Relaxed structures: Ni3Sn2S2

In Ni3Sn2S2, every Ni atom was replaced by Mg or Rh. Each began in the structure of Ni3Sn2S2, and the atoms and the lattice relaxed within its symmetry.

Mg3Sn2S2 (R-3m), unstable to distortion according to a learned potential, relaxed in PBE (VASP):
{"group": "R-3m", "cell": {"a": 6.265, "c": 14.394}, "sites": [["Mg", "9e", 0, 0.5, 0], ["S", "6c", 0, 0, 0.2131], ["Sn", "3a", 0, 0, 0], ["Sn", "3b", 0, 0, 0.5]]}

Mg3Sn2S2 (R-3m), unstable to distortion according to a learned potential, relaxed in r2SCAN (our DFT code):
{"group": "R-3m", "cell": {"a": 6.2, "c": 14.399}, "sites": [["Mg", "9e", 0, 0.5, 0], ["S", "6c", 0, 0, 0.2128], ["Sn", "3a", 0, 0, 0], ["Sn", "3b", 0, 0, 0.5]]}

Rh3Sn2S2 (R-3m), held on the lattice of Ni3Sn2S2, relaxed in PBEsol (our DFT code):
{"group": "R-3m", "cell": {"a": 5.425, "c": 13.024}, "sites": [["Rh", "9e", 0, 0.5, 0], ["S", "6c", 0, 0, 0.2068], ["Sn", "3a", 0, 0, 0], ["Sn", "3b", 0, 0, 0.5]]}

Rh3Sn2S2 (R-3m), held on the lattice of Ni3Sn2S2, relaxed in PBE (VASP):
{"group": "R-3m", "cell": {"a": 5.556, "c": 13.216}, "sites": [["Rh", "9e", 0, 0.5, 0], ["S", "6c", 0, 0, 0.2089], ["Sn", "3a", 0, 0, 0], ["Sn", "3b", 0, 0, 0.5]]}

Rh3Sn2S2 (R-3m), held on the lattice of Ni3Sn2S2, relaxed in r2SCAN (our DFT code):
{"group": "R-3m", "cell": {"a": 5.503, "c": 13.041}, "sites": [["Rh", "9e", 0, 0.5, 0], ["S", "6c", 0, 0, 0.2079], ["Sn", "3a", 0, 0, 0], ["Sn", "3b", 0, 0, 0.5]]}
